GdIn3Ga6Al (R-3c)

The starting structure is that of CeAu3Al7 (R-3c), with Ce replaced by Gd, the Al on one of its sites replaced by Ga, and Au replaced by In.

VASP relaxed the atoms and the lattice in PBE+U, with PBE PAW potentials (Al, Ga_d, In_d, Gd), a 520 eV cutoff, Gaussian smearing of 0.1 eV, U = 6 eV on Gd f and 4×4×4 k-points along the computed cell's own vectors. The spins are collinear and spin–orbit coupling is left out, so no moment has an orbital part. An atom's moment is the part within a sphere round it, so the atoms' moments needn't add up to the cell's. In a test, a search of spin orders like the one below ended with antiparallel spins for three in four known antiferromagnets, and with parallel ones for seven in eight ferromagnets.

Computing times, on virtual CPUs of a shared Intel Xeon server
Method | k-points | Work | Runs | Total CPU time
PBE+U (VASP) | 4×4×4 | 1 cell of 22 atoms, relaxed | 6 | 13 h
A total includes any relaxation, mostly from another method's geometry, and further runs for band edges, spin states, other properties or references, whose cells and meshes can differ.

A machine-learned potential finds that the relaxed structure, once disturbed, distorts and gains about 75 meV per atom or more. The PBE+U formation energy is against the pure elements, each relaxed by the same method, and has no fitted corrections. In a test on known compounds, such values lay typically 0.05 eV per atom from measured enthalpies, and over 0.18 in one case of ten. It doesn't show whether the crystal is stable against other compounds.

The crystal is trigonal (R-3c). Its 22-atom cell in extended XYZ format, in Å:
22
Lattice="4.6468 2.6828 6.7487 -4.6468 2.6828 6.7487 0 -5.3657 6.7487" pbc="T T T"
Al 0 0 5.062
Al 0 0 15.185
Ga -0.785 1.566 12.688
Ga -0.964 -1.463 12.688
Ga 1.749 -0.104 12.688
Ga -0.785 3.799 10.932
Ga -2.898 -2.579 10.932
Ga 3.683 -1.22 10.932
Ga 0.785 -1.566 7.558
Ga 0.964 1.463 7.558
Ga -3.683 1.22 9.314
Ga 2.898 2.579 9.314
Ga 0.785 -3.799 9.314
Ga -1.749 0.104 7.558
In -1.775 -2.683 8.436
In 3.211 -0.196 8.436
In -1.436 2.879 8.436
In 1.775 2.683 11.81
In -3.211 0.196 11.81
In 1.436 -2.879 11.81
Gd 0 0 10.123
Gd 0 0 0

Spin moments in μB, in the same order of atoms:
PBE+U: 0.00 0.00 0.00 0.00 0.00 0.00 0.00 0.00 0.00 0.00 0.00 0.00 0.00 0.00 0.00 0.00 0.00 0.00 0.00 0.00 6.95 −6.95

Property | Method and value
Net spin moment of the 22-atom cell | PBE+U gives 0.00 μB
Formation energy | PBE+U gives −0.020 eV/atom
Volume | PBE+U gives 22.95 Å³ per atom

In PBE+U the state given has antiparallel spins that cancel, and no gap or one of under 0.1 eV. Its spins started with sizes of 7 μB on Gd. The crystal was first relaxed from a start with parallel spins, and one other pattern of signs was then tried at that geometry. That lay 5 meV per atom of Gd below the first state, so it was relaxed in its turn and is the one given. The first had parallel spins, with a net moment of 14.50 μB for this cell. So small a difference leaves the true order open. The relaxation kept the symmetry of the atoms and their starting spins. Any distortions of under 0.02 Å were then averaged out.